Relaxed structures: Ca5AuSi2

In Ca5AuSi2, one Ca atom in 20 (site 2 of 3) was replaced by Na or Hf. All runs used one cell of 32 atoms, in which the atoms and the lattice relaxed.

Ca5AuSi2 (Fmmm), relaxed in r2SCAN:
{"group": "Fmmm", "cell": {"a": 10.763, "b": 10.777, "c": 15.04}, "sites": [["Au", "8f", 0.25, 0.25, 0.25], ["Ca", "8e", 0.25, 0.25, 0], ["Ca", "16m", 0, 0.1764, 0.1413], ["Ca", "16n", 0.1767, 0, 0.3588], ["Si", "8g", 0.112, 0, 0], ["Si", "8h", 0, 0.112, 0.5]]}

Na substituting for Ca (site 2 of 3) in Ca5AuSi2 (Fmmm), 1 in 20, relaxed in r2SCAN:
32
Lattice="-3.8116 -3.8116 -7.4773 -3.8195 -3.8195 7.4854 -7.6167 7.6167 0" pbc="T T T"
Ca -7.674 0.028 -7.377
Ca -11.397 3.751 -7.377
Ca -5.149 -1.341 -5.341
Na -10.127 1.298 -5.341
Au -3.865 -3.74 -3.687
Au -7.548 -0.056 -3.687
Ca -8.99 2.435 -2.209
Ca -6.287 -2.479 -2.1
Ca -10.095 -1.389 -2.101
Ca -2.445 -1.321 -2.101
Ca -12.814 1.331 -2.101
Ca -5.129 1.363 -2.101
Si -6.789 2.937 -0.062
Si -8.488 4.636 -0.062
Si -6.781 -4.683 0.023
Si -8.491 -2.972 0.023
Si -4.661 -0.853 0.006
Si -12.268 -0.843 -0.033
Ca -7.62 -0.002 -0.029
Si -10.563 0.863 -0.039
Si -2.949 0.86 0.038
Ca -11.427 3.805 -0.029
Ca -6.274 -2.465 2.12
Ca -2.481 -1.363 2.118
Ca -10.086 -1.325 2.109
Ca -12.75 1.339 2.109
Ca -5.171 1.328 2.118
Ca -8.947 2.478 2.08
Au -7.623 0 3.716
Au -11.425 3.802 3.716
Ca -5.176 -1.367 5.409
Ca -10.085 1.34 5.353

Na substituting for Ca (site 2 of 3) in Ca5AuSi2 (Fmmm), 1 in 20, relaxed in PBEsol:
32
Lattice="-3.7713 -3.7713 -7.3894 -3.7775 -3.7775 7.3956 -7.5381 7.5381 0" pbc="T T T"
Ca -7.593 0.027 -7.295
Ca -11.28 3.714 -7.295
Ca -5.094 -1.325 -5.269
Na -10.021 1.286 -5.26
Au -3.82 -3.701 -3.644
Au -7.47 -0.051 -3.644
Ca -8.896 2.411 -2.194
Ca -6.222 -2.453 -2.085
Ca -9.987 -1.366 -2.089
Ca -2.423 -1.305 -2.089
Ca -12.673 1.32 -2.089
Ca -5.074 1.346 -2.089
Si -6.714 2.9 -0.062
Si -8.407 4.593 -0.062
Si -6.703 -4.64 0.02
Ca -3.772 -3.769 -0.027
Si -8.409 -2.934 0.02
Si -12.143 -0.836 -0.035
Si -4.617 -0.848 0.005
Ca -7.538 -0.003 -0.027
Si -10.442 0.865 -0.034
Si -2.91 0.859 0.035
Ca -6.209 -2.44 2.102
Ca -9.982 -1.31 2.095
Ca -2.456 -1.344 2.103
Ca -12.617 1.325 2.095
Ca -5.113 1.313 2.103
Ca -8.852 2.456 2.068
Au -7.543 0 3.675
Au -11.307 3.764 3.675
Ca -5.118 -1.349 5.331
Ca -9.98 1.327 5.276

Na substituting for Ca (site 2 of 3) in Ca5AuSi2 (Fmmm), 1 in 20, relaxed in HSE06:
32
Lattice="-3.8253 -3.8253 -7.5416 -3.8361 -3.8361 7.5525 -7.6416 7.6416 0" pbc="T T T"
Ca -7.703 0.027 -7.452
Ca -11.435 3.76 -7.452
Ca -5.162 -1.342 -5.4
Na -10.16 1.302 -5.394
Au -3.877 -3.759 -3.715
Au -7.58 -0.056 -3.715
Ca -9.015 2.448 -2.206
Ca -6.317 -2.496 -2.106
Ca -10.138 -1.392 -2.105
Ca -2.46 -1.323 -2.109
Ca -12.854 1.325 -2.105
Ca -5.143 1.36 -2.109
Si -6.809 2.943 -0.063
Si -8.519 4.654 -0.063
Si -6.805 -4.704 0.026
Si -8.525 -2.984 0.026
Si -12.315 -0.852 -0.028
Si -4.681 -0.86 0.006
Ca -7.649 -0.003 -0.024
Si -10.599 0.864 -0.037
Si -2.958 0.863 0.04
Ca -11.466 3.814 -0.024
Ca -6.303 -2.482 2.132
Ca -2.496 -1.363 2.126
Ca -10.128 -1.328 2.12
Ca -12.79 1.335 2.12
Ca -5.184 1.325 2.126
Ca -8.97 2.492 2.089
Au -7.651 -0.004 3.752
Au -11.467 3.811 3.752
Ca -10.128 1.335 5.409
Ca -5.193 -1.372 5.468

Na substituting for Ca (site 2 of 3) in Ca5AuSi2 (Fmmm), 1 in 20, relaxed in HISS:
32
Lattice="-3.8304 -3.8304 -7.5663 -3.841 -3.841 7.5772 -7.6488 7.6488 0" pbc="T T T"
Ca -7.711 0.026 -7.48
Ca -11.447 3.762 -7.48
Ca -5.169 -1.345 -5.426
Na -10.17 1.304 -5.415
Au -3.883 -3.764 -3.724
Au -7.588 -0.059 -3.724
Ca -9.023 2.45 -2.203
Ca -6.325 -2.501 -2.105
Ca -10.15 -1.397 -2.104
Ca -2.463 -1.325 -2.108
Ca -12.87 1.323 -2.104
Ca -5.149 1.361 -2.108
Si -6.819 2.95 -0.064
Si -8.523 4.655 -0.064
Si -6.817 -4.706 0.026
Si -8.531 -2.993 0.026
Si -12.326 -0.853 -0.027
Si -4.683 -0.859 0.005
Ca -7.658 -0.004 -0.025
Si -10.615 0.858 -0.04
Si -2.965 0.859 0.04
Ca -11.477 3.815 -0.025
Ca -6.31 -2.486 2.132
Ca -2.5 -1.366 2.126
Ca -10.138 -1.33 2.118
Ca -12.803 1.335 2.118
Ca -5.19 1.324 2.126
Ca -8.98 2.493 2.086
Au -7.66 -0.005 3.763
Au -11.478 3.814 3.763
Ca -10.139 1.334 5.433
Ca -5.199 -1.374 5.492

Hf substituting for Ca (site 2 of 3) in Ca5AuSi2 (Fmmm), 1 in 20, relaxed in r2SCAN:
32
Lattice="-3.7336 -3.7336 -7.4546 -3.7922 -3.7922 7.5138 -7.5915 7.5915 0" pbc="T T T"
Hf -9.918 1.469 -5.586
Ca -5.074 -1.278 -5.332
Au -7.827 0.225 -3.963
Au -11.162 3.561 -3.963
Ca -8.936 2.452 -2.151
Ca -6.214 -2.418 -2.053
Ca -2.472 -1.347 -2.097
Ca -9.985 -1.241 -2.102
Ca -5.143 1.324 -2.097
Ca -12.628 1.402 -2.102
Si -6.675 -4.591 0.049
Si -8.387 -2.879 0.049
Si -4.634 -0.838 0.021
Si -2.938 0.858 0.013
Ca -7.538 -7.494 0.052
Ca -11.29 -3.743 0.052
Si -12.243 -0.856 0.138
Ca -7.573 0.051 0.106
Si -10.527 0.86 0.092
Si -6.687 3.025 0.131
Ca -11.336 3.814 0.106
Si -8.362 4.7 0.131
Ca -2.422 -1.309 2.148
Ca -5.105 1.374 2.148
Ca -6.207 -2.411 2.156
Ca -10.032 -1.298 2.207
Ca -12.685 1.355 2.207
Ca -8.855 2.533 2.253
Au -7.581 0.023 3.792
Au -11.364 3.807 3.792
Ca -5.134 -1.338 5.384
Ca -10.061 1.327 5.423

Hf substituting for Ca (site 2 of 3) in Ca5AuSi2 (Fmmm), 1 in 20, relaxed in PBEsol:
32
Lattice="-3.6978 -3.6978 -7.3613 -3.7551 -3.7551 7.4191 -7.5054 7.5054 0" pbc="T T T"
Hf -9.818 1.44 -5.485
Ca -5.022 -1.269 -5.26
Au -7.721 0.201 -3.894
Au -11.057 3.537 -3.894
Ca -6.152 -2.4 -2.052
Ca -2.448 -1.338 -2.085
Ca -9.888 -1.23 -2.085
Ca -5.091 1.304 -2.085
Ca -12.488 1.371 -2.085
Ca -8.832 2.426 -2.123
Ca -7.464 -7.422 0.046
Si -6.599 -4.554 0.043
Ca -11.175 -3.711 0.046
Si -8.306 -2.846 0.043
Si -4.597 -0.844 0.019
Si -2.904 0.849 0.009
Si -12.122 -0.864 0.142
Ca -7.496 0.048 0.1
Si -10.409 0.849 0.09
Si -6.602 2.981 0.128
Ca -11.21 3.762 0.1
Si -8.277 4.656 0.128
Ca -6.15 -2.398 2.138
Ca -2.406 -1.298 2.13
Ca -5.051 1.346 2.13
Ca -9.93 -1.287 2.184
Ca -12.545 1.328 2.184
Ca -8.75 2.509 2.23
Au -7.5 0.013 3.745
Au -11.245 3.758 3.745
Ca -5.078 -1.325 5.304
Ca -9.955 1.303 5.344

Hf substituting for Ca (site 2 of 3) in Ca5AuSi2 (Fmmm), 1 in 20, relaxed in HSE06:
32
Lattice="-3.744 -3.744 -7.516 -3.805 -3.805 7.578 -7.6165 7.6165 0" pbc="T T T"
Hf -9.949 1.476 -5.648
Ca -5.087 -1.279 -5.382
Au -7.852 0.227 -4.006
Au -11.198 3.573 -4.006
Ca -8.961 2.463 -2.164
Ca -6.234 -2.426 -2.057
Ca -2.486 -1.35 -2.104
Ca -10.018 -1.241 -2.105
Ca -5.158 1.322 -2.104
Ca -12.665 1.407 -2.105
Si -4.649 -0.841 0.025
Si -2.946 0.862 0.01
Ca -7.563 -7.517 0.063
Si -6.696 -4.608 0.053
Ca -11.326 -3.755 0.063
Si -8.416 -2.887 0.053
Si -12.282 -0.857 0.143
Ca -7.597 0.052 0.103
Si -10.559 0.866 0.097
Si -6.709 3.035 0.137
Ca -11.373 3.828 0.103
Si -8.39 4.716 0.137
Ca -6.228 -2.42 2.161
Ca -10.07 -1.298 2.218
Ca -2.435 -1.31 2.155
Ca -12.723 1.355 2.218
Ca -5.118 1.373 2.155
Ca -8.875 2.55 2.271
Au -7.604 0.023 3.822
Au -11.402 3.821 3.822
Ca -5.148 -1.34 5.442
Ca -10.099 1.326 5.484

Hf substituting for Ca (site 2 of 3) in Ca5AuSi2 (Fmmm), 1 in 20, relaxed in HISS:
32
Lattice="-3.745 -3.745 -7.5369 -3.8083 -3.8083 7.6014 -7.6257 7.6257 0" pbc="T T T"
Hf -9.956 1.483 -5.682
Ca -5.089 -1.277 -5.402
Au -7.868 0.238 -4.027
Au -11.201 3.57 -4.027
Ca -8.972 2.466 -2.167
Ca -2.489 -1.351 -2.1
Ca -10.023 -1.24 -2.102
Ca -5.164 1.324 -2.1
Ca -12.678 1.415 -2.102
Ca -6.238 -2.425 -2.05
Si -4.648 -0.835 0.028
Si -2.951 0.862 0.01
Ca -7.568 -7.521 0.07
Si -6.704 -4.607 0.057
Ca -11.334 -3.755 0.07
Si -8.42 -2.892 0.057
Si -12.29 -0.851 0.138
Ca -7.602 0.053 0.105
Si -10.571 0.867 0.1
Si -6.72 3.044 0.139
Ca -11.386 3.836 0.105
Si -8.394 4.719 0.139
Ca -6.23 -2.417 2.161
Ca -10.081 -1.299 2.218
Ca -2.432 -1.31 2.155
Ca -12.738 1.358 2.218
Ca -5.122 1.381 2.155
Ca -8.885 2.554 2.275
Au -7.612 0.024 3.835
Au -11.414 3.827 3.835
Ca -5.154 -1.341 5.469
Ca -10.109 1.33 5.511
